Relaxed structures: Fe3PtPd2Ni2

One point defect at a time was put into Fe3PtPd2Ni2: Pd-on-Fe antisite (next to 2 Fe, 4 Ni, 4 Pd and 2 Pt); Ni vacancy. The perfect cell has 32 atoms. Its lattice was held, and the atoms relaxed.

Fe3PtPd2Ni2 (Cm), spin-polarized, relaxed in PBEsol:
{"group": "Cm", "cell": {"a": 5.196, "b": 14.761, "c": 2.632, "beta": 90.0}, "sites": [["Fe", "2a", 0.4959, 0, 0.0001], ["Fe", "4b", 0.4967, 0.2482, 0], ["Ni", "4b", 0.2478, 0.132, 0.5], ["Pd", "4b", 0.2451, 0.3726, 0.5], ["Pt", "2a", 0.0248, 0, 0.9999]]}

A neutral Pd-on-Fe antisite (next to 2 Fe, 4 Ni, 4 Pd and 2 Pt) in Fe3PtPd2Ni2 (Cm), 32-atom cell, spin-polarized, relaxed in PBEsol:
32
Lattice="-5.2644 0 5.1959 -5.2644 0 -5.1959 -2.6322 -7.3805 -2.5979" pbc="T T T"
Fe -7.898 -3.713 -5.18
Fe -5.264 -3.719 -5.186
Ni -9.211 -5.414 -3.875
Ni -6.581 -5.414 -3.876
Ni -3.953 -5.434 -3.893
Pd -6.587 -1.912 -3.895
Fe -10.528 -3.671 -2.579
Fe -7.897 -3.664 -2.576
Fe -5.265 -3.668 -2.583
Fe -2.632 -3.662 -2.588
Pd -5.265 0 -2.57
Pd -11.839 -5.469 -1.298
Pd -9.215 -5.485 -1.265
Pd -6.577 -5.484 -1.266
Pd -3.955 -5.468 -1.297
Ni -6.579 -1.966 -1.277
Ni -3.949 -1.966 -1.278
Ni -9.211 -1.947 -1.296
Ni -1.32 -1.947 -1.295
Pt -7.891 0 -0.135
Pt -2.638 0 -0.135
Fe -7.896 -3.71 0.018
Fe -5.265 -3.716 0.022
Pt -5.263 0 -0.01
Ni -6.579 -5.433 1.302
Pd -9.207 -1.911 1.3
Pd -6.583 -1.895 1.332
Pd -3.944 -1.896 1.332
Fe -7.869 0 2.607
Fe -5.263 0 2.61
Fe -2.659 0 2.609
Pt -5.266 0 5.043

A neutral Ni vacancy in Fe3PtPd2Ni2 (Cm), 32-atom cell, spin-polarized, relaxed in PBEsol:
31
Lattice="-5.2644 0 5.1959 -5.2644 0 -5.1959 -2.6322 -7.3805 -2.5979" pbc="T T T"
Pd -6.579 -5.495 -6.47
Fe -10.53 -7.377 -5.183
Fe -7.913 -7.367 -5.182
Fe -5.266 -7.375 -5.168
Fe -7.885 -3.703 -5.172
Fe -5.247 -3.726 -5.17
Ni -9.217 -5.432 -3.892
Ni -6.582 -5.45 -3.886
Ni -3.944 -5.43 -3.883
Pd -6.581 -1.875 -3.869
Pd -3.949 -1.874 -3.824
Fe -10.524 -3.669 -2.583
Fe -7.899 -3.674 -2.583
Fe -5.288 -3.656 -2.581
Fe -2.614 -3.647 -2.579
Pd -9.207 -5.514 -1.278
Pd -6.58 -5.516 -1.282
Pd -3.95 -5.457 -1.278
Ni -6.636 -1.953 -1.281
Ni -9.217 -1.95 -1.284
Pt -5.253 -0.04 -0.168
Pt -2.637 -0.033 -0.155
Pt -7.898 0.001 -0.13
Fe -7.901 -3.718 0.022
Fe -5.288 -3.694 0.019
Ni -6.578 -5.43 1.31
Pd -6.58 -1.864 1.331
Pd -3.948 -1.89 1.312
Pt -7.901 -7.375 2.48
Fe -5.247 -0.003 2.622
Ni -6.525 -1.953 3.918
